Cubic VIr2Ga from first principles

VIr2Ga was derived from VRu2Ga (Fm-3m) by replacing Ru by Ir.

How was it computed?
r2SCAN: meta-GGA DFT (VASP), gave the structure
PBEsol: plane-wave DFT (VASP), relaxed for itself
PET-OMat-S: machine-learned potential, relaxed for itself

Computing times, on virtual CPUs of a shared Intel Xeon server
Method | k-points | One run
r2SCAN (VASP) | 10×10×10 | not given
r2SCAN (GPAW) | 10×10×10 | 2.2 min on 8 CPUs
PBEsol (VASP) | 10×10×10 | not given
r2SCAN+SOC (VASP) | 10×10×10 | not given
rSCAN (VASP) | 10×10×10 | not given
MS-PBEl (VASP) | 10×10×10 | not given
PET-OMat-S | n/a | under 1 s on 1 CPU
PBEsol+DMFT (w2dynamics) | 18×18×18 | not given
One run is the wall time to compute the 4-atom cell from scratch, at fixed geometry with those k-points, plus any analysis of its bands, orbitals and charges, which differs between methods. DMFT's k-points and times are for primitive cells, which can have fewer atoms, and one run covers its bands and all the iterations of its loop.

A machine-learned potential finds that this structure, once disturbed, distorts and gains at least 145 meV per atom. r2SCAN tends to overstate a metal's moments. The density of states is a broadened average over interpolated bands, and can be 20% or more from the value at the Fermi level itself. Bulk VIr2Ga was computed with parallel spins. At its relaxed geometry under PBEsol, the lower of two antiparallel starts ends about 55 meV per magnetic atom higher, and no other order was tried. That test may not hold for r2SCAN, which finds much larger moments.

Where are the atoms?
data_VIr2Ga
_symmetry_space_group_name_H-M 'Fm-3m'
_symmetry_Int_Tables_number 225
_cell_length_a 6.081
_cell_length_b 6.081
_cell_length_c 6.081
_cell_angle_alpha 90
_cell_angle_beta 90
_cell_angle_gamma 90
loop_
_atom_site_label
_atom_site_fract_x
_atom_site_fract_y
_atom_site_fract_z
V1 0 0 0
Ga1 0 0 0.5
Ir1 0.25 0.25 0.25

What is known of its stability?
At 0 K, PBEsol finds it unstable against strain.

What does the calculation predict?
Property | r2SCAN | PBEsol | PET-OMat-S
Formation energy (eV/atom) | −0.465 | −0.335 | −0.321
Spin moment per atom (μB) | 0.50 | 0.48 | n/a
Volume per atom (Å³) | 14.06 | 13.81 | 14.29
Density of states at E_F (states/eV per atom) | 0.92 | 1.22 | n/a

It has no band gap in r2SCAN, and the states at the Fermi level are mainly V d and Ir d. In GPAW, r2SCAN gives a density of states at E_F of 0.83 states/eV per atom. The hybrid HSE06 in the program VASP has no result, as it failed a test of convergence. Dynamical mean-field theory (PBEsol+DMFT in w2dynamics; U = 4.9 eV and J = 0.64 eV on V d) describes the paramagnet at 600 K. Such results depend on U and J. The paramagnet is a metal whose quasiparticles are damped, so its mass enhancement is rough. It has a mass enhancement of 1.9 and unscreened d moments of up to 1.5 μB.